Monoclinic TaWVP3 from first principles

This crystal was modelled from TaWMoP3 (Cm; itself made from MoP by substitution) by replacing Mo by V.

How was it computed?
The geometry is from r2SCAN (VASP, 500 eV cutoff) under symmetry constraints. Values from the machine-learned potential PET-OMAD-S follow a separate relaxation.

Computing times, on virtual CPUs of a shared server
Method | k-points | One run
r2SCAN (VASP) | 12×12×6 | 2.8 min on 6 CPUs
LAK (VASP) | 12×12×6 | 4.6 min on 4 CPUs
PET-OMAD-S | n/a | 1.6 s on 1 CPU
One run is the wall time to compute the 6-atom cell from scratch, at fixed geometry with those k-points, plus any analysis of its bands, orbitals and charges, which differs between methods.

The density of states is a broadened average over interpolated bands, and can be 20% or more from the value at the Fermi level itself. The formation energy's elemental references include orthorhombic P.

Where are the atoms?
The crystal is monoclinic, Cm (No. 8), with a = 8.535 Å, b = 3.239 Å, c = 6.460 Å, β = 101.7°. Its sites are P 2a (0.608, 0, 0.267), 2a (0.943, 0, 0.615), 2a (0.283, 0, 0.951); V 2a (0.000, 0, 0.000); Ta 2a (0.667, 0, 0.665); W 2a (0.332, 0, 0.336).

What is known of its stability?
At 0 K, PET-OMAD-S finds no imaginary vibration in a supercell of 48 atoms.

What does the calculation predict?
Formation energy (eV/atom): r2SCAN gives −0.763, PET-OMAD-S gives −0.819
Volume per atom (Å³): r2SCAN gives 14.57, PET-OMAD-S gives 14.24
Bulk modulus (GPa): PET-OMAD-S gives 205
Density of states at E_F (states/eV per atom): r2SCAN gives 0.42

It has no band gap in r2SCAN, and the states at the Fermi level are mainly V d, W d and Ta d.